Relaxed structures: Ti2PdNiZn2In2

In Ti2PdNiZn2In2, every Ni atom was replaced by Fe, Co, Rh or Pt. Each began in the structure of Ti2PdNiZn2In2, and the atoms and the lattice relaxed within its symmetry.

Ti2PdNiZn2In2 (P-4m2), relaxed in AM05 (VASP):
{"group": "P-4m2", "cell": {"a": 4.412, "c": 6.337}, "sites": [["In", "2g", 0, 0.5, 0.7573], ["Ni", "1a", 0, 0, 0], ["Pd", "1c", 0.5, 0.5, 0.5], ["Ti", "2g", 0, 0.5, 0.2397], ["Zn", "1b", 0.5, 0.5, 0], ["Zn", "1d", 0, 0, 0.5]]}

Ti2PdNiZn2In2 (P-4m2), relaxed in MS-PBEl (VASP):
{"group": "P-4m2", "cell": {"a": 4.421, "c": 6.458}, "sites": [["In", "2g", 0, 0.5, 0.7572], ["Ni", "1a", 0, 0, 0], ["Pd", "1c", 0.5, 0.5, 0.5], ["Ti", "2g", 0, 0.5, 0.2396], ["Zn", "1b", 0.5, 0.5, 0], ["Zn", "1d", 0, 0, 0.5]]}

Ti2PdNiZn2In2 (P-4m2), relaxed in LDA (SIESTA):
{"group": "P-4m2", "cell": {"a": 4.341, "c": 6.296}, "sites": [["In", "2g", 0, 0.5, 0.7572], ["Ni", "1a", 0, 0, 0], ["Pd", "1c", 0.5, 0.5, 0.5], ["Ti", "2g", 0, 0.5, 0.2379], ["Zn", "1b", 0.5, 0.5, 0], ["Zn", "1d", 0, 0, 0.5]]}

Ti2PdFeZn2In2 (P-4m2), spin-polarized, relaxed in PBEsol (our DFT code):
{"group": "P-4m2", "cell": {"a": 4.441, "c": 6.247}, "sites": [["Fe", "1a", 0, 0, 0], ["In", "2g", 0, 0.5, 0.7555], ["Pd", "1c", 0.5, 0.5, 0.5], ["Ti", "2g", 0, 0.5, 0.2388], ["Zn", "1b", 0.5, 0.5, 0], ["Zn", "1d", 0, 0, 0.5]]}

Ti2PdFeZn2In2 (P-4m2), spin-polarized, relaxed in r2SCAN+rVV10 (our DFT code) (doubtful):
{"group": "P-4m2", "cell": {"a": 4.48, "c": 6.287}, "sites": [["Fe", "1a", 0, 0, 0], ["In", "2g", 0, 0.5, 0.755], ["Pd", "1c", 0.5, 0.5, 0.5], ["Ti", "2g", 0, 0.5, 0.2433], ["Zn", "1b", 0.5, 0.5, 0], ["Zn", "1d", 0, 0, 0.5]]}

Ti2PdFeZn2In2 (P-4m2), spin-polarized, relaxed in LDA (SIESTA):
{"group": "P-4m2", "cell": {"a": 4.319, "c": 6.33}, "sites": [["Fe", "1a", 0, 0, 0], ["In", "2g", 0, 0.5, 0.7561], ["Pd", "1c", 0.5, 0.5, 0.5], ["Ti", "2g", 0, 0.5, 0.2358], ["Zn", "1b", 0.5, 0.5, 0], ["Zn", "1d", 0, 0, 0.5]]}

Ti2PdCoZn2In2 (P-4m2), relaxed in PBEsol (our DFT code):
{"group": "P-4m2", "cell": {"a": 4.373, "c": 6.388}, "sites": [["Co", "1a", 0, 0, 0], ["In", "2g", 0, 0.5, 0.7568], ["Pd", "1c", 0.5, 0.5, 0.5], ["Ti", "2g", 0, 0.5, 0.2354], ["Zn", "1b", 0.5, 0.5, 0], ["Zn", "1d", 0, 0, 0.5]]}

Ti2PdCoZn2In2 (P-4m2), relaxed in r2SCAN+rVV10 (our DFT code):
{"group": "P-4m2", "cell": {"a": 4.388, "c": 6.383}, "sites": [["Co", "1a", 0, 0, 0], ["In", "2g", 0, 0.5, 0.7565], ["Pd", "1c", 0.5, 0.5, 0.5], ["Ti", "2g", 0, 0.5, 0.2354], ["Zn", "1b", 0.5, 0.5, 0], ["Zn", "1d", 0, 0, 0.5]]}

Ti2PdCoZn2In2 (P-4m2), relaxed in HSE06 (our DFT code):
{"group": "P-4m2", "cell": {"a": 4.422, "c": 6.363}, "sites": [["Co", "1a", 0, 0, 0], ["In", "2g", 0, 0.5, 0.7573], ["Pd", "1c", 0.5, 0.5, 0.5], ["Ti", "2g", 0, 0.5, 0.2357], ["Zn", "1b", 0.5, 0.5, 0], ["Zn", "1d", 0, 0, 0.5]]}

Ti2PdCoZn2In2 (P-4m2), relaxed in LDA (SIESTA):
{"group": "P-4m2", "cell": {"a": 4.318, "c": 6.313}, "sites": [["Co", "1a", 0, 0, 0], ["In", "2g", 0, 0.5, 0.7568], ["Pd", "1c", 0.5, 0.5, 0.5], ["Ti", "2g", 0, 0.5, 0.235], ["Zn", "1b", 0.5, 0.5, 0], ["Zn", "1d", 0, 0, 0.5]]}

Ti2PdRhZn2In2 (P-4m2), relaxed in PBEsol (our DFT code):
{"group": "P-4m2", "cell": {"a": 4.473, "c": 6.32}, "sites": [["In", "2g", 0, 0.5, 0.7484], ["Pd", "1c", 0.5, 0.5, 0.5], ["Rh", "1a", 0, 0, 0], ["Ti", "2g", 0, 0.5, 0.2423], ["Zn", "1b", 0.5, 0.5, 0], ["Zn", "1d", 0, 0, 0.5]]}

Ti2PdRhZn2In2 (P-4m2), relaxed in r2SCAN+rVV10 (our DFT code):
{"group": "P-4m2", "cell": {"a": 4.488, "c": 6.319}, "sites": [["In", "2g", 0, 0.5, 0.7482], ["Pd", "1c", 0.5, 0.5, 0.5], ["Rh", "1a", 0, 0, 0], ["Ti", "2g", 0, 0.5, 0.2423], ["Zn", "1b", 0.5, 0.5, 0], ["Zn", "1d", 0, 0, 0.5]]}

Ti2PdRhZn2In2 (P-4m2), relaxed in HSE06 (our DFT code):
{"group": "P-4m2", "cell": {"a": 4.499, "c": 6.37}, "sites": [["In", "2g", 0, 0.5, 0.7488], ["Pd", "1c", 0.5, 0.5, 0.5], ["Rh", "1a", 0, 0, 0], ["Ti", "2g", 0, 0.5, 0.2421], ["Zn", "1b", 0.5, 0.5, 0], ["Zn", "1d", 0, 0, 0.5]]}

Ti2PdRhZn2In2 (P-4m2), relaxed in LDA (SIESTA):
{"group": "P-4m2", "cell": {"a": 4.428, "c": 6.244}, "sites": [["In", "2g", 0, 0.5, 0.7482], ["Pd", "1c", 0.5, 0.5, 0.5], ["Rh", "1a", 0, 0, 0], ["Ti", "2g", 0, 0.5, 0.2429], ["Zn", "1b", 0.5, 0.5, 0], ["Zn", "1d", 0, 0, 0.5]]}

Ti2PdPtZn2In2 (P-4m2), unstable to distortion according to a learned potential, relaxed in PBEsol (our DFT code):
{"group": "P-4m2", "cell": {"a": 4.51, "c": 6.348}, "sites": [["In", "2g", 0, 0.5, 0.744], ["Pd", "1c", 0.5, 0.5, 0.5], ["Pt", "1a", 0, 0, 0], ["Ti", "2g", 0, 0.5, 0.2435], ["Zn", "1b", 0.5, 0.5, 0], ["Zn", "1d", 0, 0, 0.5]]}

Ti2PdPtZn2In2 (P-4m2), unstable to distortion according to a learned potential, relaxed in AM05 (VASP):
{"group": "P-4m2", "cell": {"a": 4.506, "c": 6.349}, "sites": [["In", "2g", 0, 0.5, 0.7444], ["Pd", "1c", 0.5, 0.5, 0.5], ["Pt", "1a", 0, 0, 0], ["Ti", "2g", 0, 0.5, 0.2437], ["Zn", "1b", 0.5, 0.5, 0], ["Zn", "1d", 0, 0, 0.5]]}

Ti2PdPtZn2In2 (P-4m2), unstable to distortion according to a learned potential, relaxed in r2SCAN+rVV10 (our DFT code):
{"group": "P-4m2", "cell": {"a": 4.52, "c": 6.359}, "sites": [["In", "2g", 0, 0.5, 0.744], ["Pd", "1c", 0.5, 0.5, 0.5], ["Pt", "1a", 0, 0, 0], ["Ti", "2g", 0, 0.5, 0.2436], ["Zn", "1b", 0.5, 0.5, 0], ["Zn", "1d", 0, 0, 0.5]]}

Ti2PdPtZn2In2 (P-4m2), unstable to distortion according to a learned potential, relaxed in MS-PBEl (VASP):
{"group": "P-4m2", "cell": {"a": 4.496, "c": 6.491}, "sites": [["In", "2g", 0, 0.5, 0.7451], ["Pd", "1c", 0.5, 0.5, 0.5], ["Pt", "1a", 0, 0, 0], ["Ti", "2g", 0, 0.5, 0.2438], ["Zn", "1b", 0.5, 0.5, 0], ["Zn", "1d", 0, 0, 0.5]]}

Ti2PdPtZn2In2 (P-4m2), unstable to distortion according to a learned potential, relaxed in HSE06 (our DFT code):
{"group": "P-4m2", "cell": {"a": 4.493, "c": 6.532}, "sites": [["In", "2g", 0, 0.5, 0.7445], ["Pd", "1c", 0.5, 0.5, 0.5], ["Pt", "1a", 0, 0, 0], ["Ti", "2g", 0, 0.5, 0.2437], ["Zn", "1b", 0.5, 0.5, 0], ["Zn", "1d", 0, 0, 0.5]]}

Ti2PdPtZn2In2 (P-4m2), unstable to distortion according to a learned potential, relaxed in HISS (our DFT code):
{"group": "P-4m2", "cell": {"a": 4.482, "c": 6.49}, "sites": [["In", "2g", 0, 0.5, 0.7447], ["Pd", "1c", 0.5, 0.5, 0.5], ["Pt", "1a", 0, 0, 0], ["Ti", "2g", 0, 0.5, 0.2443], ["Zn", "1b", 0.5, 0.5, 0], ["Zn", "1d", 0, 0, 0.5]]}

Ti2PdPtZn2In2 (P-4m2), unstable to distortion according to a learned potential, relaxed in LDA (SIESTA):
{"group": "P-4m2", "cell": {"a": 4.463, "c": 6.266}, "sites": [["In", "2g", 0, 0.5, 0.7442], ["Pd", "1c", 0.5, 0.5, 0.5], ["Pt", "1a", 0, 0, 0], ["Ti", "2g", 0, 0.5, 0.2442], ["Zn", "1b", 0.5, 0.5, 0], ["Zn", "1d", 0, 0, 0.5]]}
